Relaxed structures: Pb7S2Se2Te3

Films of Pb7S2Se2Te3 were cut with (100) or (110) faces. Each has the bulk's composition, and bare surfaces. Indices refer to the conventional cell of the ordered crystal (C2/m). The in-plane lattice was held at the bulk's, and all atoms relaxed.

Pb7S2Se2Te3 (P-1), relaxed in r2SCAN+rVV10:
{"group": "P-1", "cell": {"a": 4.398, "b": 9.902, "c": 10.757, "alpha": 68.73, "beta": 89.99, "gamma": 77.19}, "sites": [["Pb", "1a", 0, 0, 0], ["Pb", "2i", 0.1403, 0.7191, 0.4169], ["Pb", "2i", 0.2908, 0.4186, 0.8784], ["Pb", "2i", 0.4278, 0.144, 0.2651], ["S", "2i", 0.1388, 0.7226, 0.9291], ["Se", "2i", 0.4242, 0.1517, 0.7943], ["Te", "1b", 0, 0, 0.5], ["Te", "2i", 0.2883, 0.4234, 0.3506]]}

The (100) surface of Pb7S2Se2Te3 (P-1), 8.9 Å film, relaxed in HSE06:
14
Lattice="10.8362 0.0013 0 -0.0006 4.411 0 0 0 20.5083" pbc="T T F"
Te 9.265 0.005 6.335
Pb 3.416 0.005 6.859
Pb 7.531 2.211 7.519
S 1.979 2.21 7.778
Pb 0.111 0.004 8.819
Se 5.295 0.005 8.868
Pb 3.629 2.21 10.254
Te 9.047 2.211 10.254
Se 1.963 0.004 11.64
Pb 7.147 0.005 11.69
S 5.279 2.21 12.73
Pb 10.563 2.211 12.989
Pb 3.842 0.005 13.649
Te 8.83 0.005 14.174

The (100) surface of Pb7S2Se2Te3 (P-1), 8.9 Å film, relaxed in PBEsol:
14
Lattice="10.6967 0.0006 0 -0.0009 4.3674 0 0 0 20.5083" pbc="T T F"
Te 9.135 0.005 6.379
Pb 3.411 0.005 6.909
Pb 7.391 2.188 7.557
S 1.955 2.188 7.795
Pb 0.132 0.004 8.852
Se 5.289 0.005 8.947
Pb 3.582 2.188 10.254
Te 8.93 2.188 10.254
Se 1.876 0.004 11.561
Pb 7.033 0.004 11.656
S 5.209 2.188 12.713
Pb 10.47 2.188 12.951
Pb 3.754 0.004 13.599
Te 8.727 0.004 14.13

The (100) surface of Pb7S2Se2Te3 (P-1), 8.9 Å film, relaxed in r2SCAN:
14
Lattice="10.8304 -0.002 0 -0.002 4.4221 0 0 0 20.5083" pbc="T T F"
Te 9.267 0.004 6.322
Pb 3.432 0.005 6.854
Pb 7.527 2.214 7.507
S 1.983 2.216 7.77
Pb 0.122 0.005 8.818
Se 5.302 0.004 8.883
Pb 3.626 2.215 10.254
Te 9.041 2.214 10.254
Se 1.953 0.003 11.626
Pb 7.132 0.002 11.691
S 5.27 2.214 12.738
Pb 10.556 2.213 13.001
Pb 3.822 0.002 13.654
Te 8.817 0.001 14.186

The (100) surface of Pb7S2Se2Te3 (P-1), 8.9 Å film, relaxed in r2SCAN+rVV10:
14
Lattice="10.7637 0.0008 0 -0.0008 4.4001 0 0 0 20.5083" pbc="T T F"
Te 9.221 0.005 6.342
Pb 3.437 0.005 6.867
Pb 7.472 2.205 7.516
S 1.98 2.205 7.772
Pb 0.133 0.004 8.838
Se 5.293 0.005 8.913
Pb 3.605 2.205 10.254
Te 8.986 2.205 10.254
Se 1.917 0.004 11.596
Pb 7.077 0.005 11.67
S 5.23 2.205 12.736
Pb 10.501 2.205 12.992
Pb 3.773 0.004 13.642
Te 8.753 0.005 14.166

The (110) surface of Pb7S2Se2Te3 (P-1), 8.5 Å film, relaxed in HSE06:
28
Lattice="10.8362 0.0033 0 -3.627 9.2753 0 0 0 20.8765" pbc="T T F"
Se 1.628 0.734 6.563
Pb 7.358 0.838 6.782
Te 5.619 3.228 6.85
Pb -0.042 2.884 7.189
Pb 3.768 5.723 7.973
S -1.852 5.863 7.996
Te 1.816 8.133 8.026
Pb 7.537 8.147 8.266
Pb 3.579 1.415 8.523
S 8.991 1.581 8.848
Pb 7.389 4.085 9.315
Te 1.793 3.984 9.404
Pb -0.175 6.496 10.054
Se 5.38 6.35 10.245
Se -1.795 9.037 10.632
Pb 3.759 8.891 10.822
Te 5.419 2.127 11.473
Pb -0.178 2.026 11.561
S 9.057 4.533 12.028
Pb 3.632 4.696 12.353
Pb 6.884 7.243 12.611
S 9.064 0.249 12.881
Pb 3.444 0.388 12.904
Te 1.769 7.253 12.85
Pb 7.254 3.227 13.688
Te 1.593 2.883 14.026
Pb -0.146 5.273 14.094
Se 5.584 5.377 14.313

The (110) surface of Pb7S2Se2Te3 (P-1), 8.5 Å film, relaxed in PBEsol:
28
Lattice="10.6967 0.0033 0 -3.5803 9.1526 0 0 0 20.8765" pbc="T T F"
Se 1.568 0.751 6.573
Pb 7.304 0.792 6.855
Te 5.537 3.168 6.878
Pb -0.08 2.894 7.293
Pb 3.768 5.626 8.018
S -1.797 5.761 7.971
Te 1.787 7.999 8.064
Pb 7.385 8.019 8.242
Pb 3.517 1.379 8.54
S 8.888 1.51 8.96
Pb 7.299 4.034 9.342
Te 1.791 3.928 9.495
Pb -0.182 6.406 10.083
Se 5.374 6.266 10.276
Se -1.836 8.917 10.6
Pb 3.721 8.777 10.793
Te 5.328 2.102 11.382
Pb -0.18 1.997 11.535
S -1.769 4.52 11.916
Pb 3.602 4.651 12.337
Pb 6.85 7.167 12.634
Te 1.752 7.184 12.813
S 8.916 0.269 12.905
Pb 3.351 0.404 12.859
Pb 7.199 3.136 13.584
Te 1.582 2.863 13.998
Pb -0.185 5.238 14.021
Se 5.551 5.279 14.304

The (110) surface of Pb7S2Se2Te3 (P-1), 8.5 Å film, relaxed in r2SCAN:
28
Lattice="10.8304 0.0049 0 -3.6237 9.2974 0 0 0 20.8765" pbc="T T F"
Se 1.618 0.734 6.558
Pb 7.382 0.829 6.787
Te 5.627 3.221 6.834
Pb -0.054 2.892 7.187
Pb 3.791 5.743 7.967
S -1.854 5.88 7.984
Te 1.817 8.147 8.012
Pb 7.507 8.166 8.255
Pb 3.579 1.414 8.514
S 8.994 1.583 8.878
Pb 7.386 4.099 9.318
Te 1.797 4 9.393
Pb -0.176 6.512 10.047
Se 5.39 6.365 10.261
Se -1.805 9.059 10.615
Pb 3.761 8.912 10.829
Te 5.412 2.127 11.484
Pb -0.178 2.028 11.558
S 9.045 4.549 11.999
Pb 3.629 4.713 12.362
Pb 6.908 7.263 12.622
S 9.062 0.247 12.893
Pb 3.417 0.384 12.909
Te 1.768 7.278 12.865
Pb 7.263 3.235 13.689
Te 1.581 2.906 14.042
Pb -0.174 5.298 14.089
Se 5.591 5.393 14.318

The (110) surface of Pb7S2Se2Te3 (P-1), 8.5 Å film, relaxed in r2SCAN+rVV10:
28
Lattice="10.7637 0.0007 0 -3.605 9.2175 0 0 0 20.8765" pbc="T T F"
Se 1.606 0.733 6.565
Pb 7.36 0.791 6.807
Te 5.604 3.178 6.843
Pb -0.059 2.888 7.219
Pb 3.801 5.692 7.985
S -1.833 5.812 7.981
Te 1.799 8.056 8.026
Pb 7.428 8.078 8.232
Pb 3.559 1.393 8.527
S 8.951 1.539 8.913
Pb 7.339 4.051 9.336
Te 1.803 3.967 9.421
Pb -0.188 6.45 10.066
Se 5.388 6.308 10.285
Se -1.831 8.98 10.591
Pb 3.745 8.838 10.811
Pb -0.177 2.02 11.54
Te 5.359 2.103 11.455
S 8.975 4.532 11.964
Pb 3.603 4.678 12.349
Pb 6.893 7.211 12.645
S 8.994 0.258 12.896
Pb 3.361 0.379 12.892
Te 1.758 7.232 12.851
Pb 7.221 3.182 13.658
Te 1.558 2.892 14.034
Pb -0.198 5.28 14.069
Se 5.556 5.337 14.311
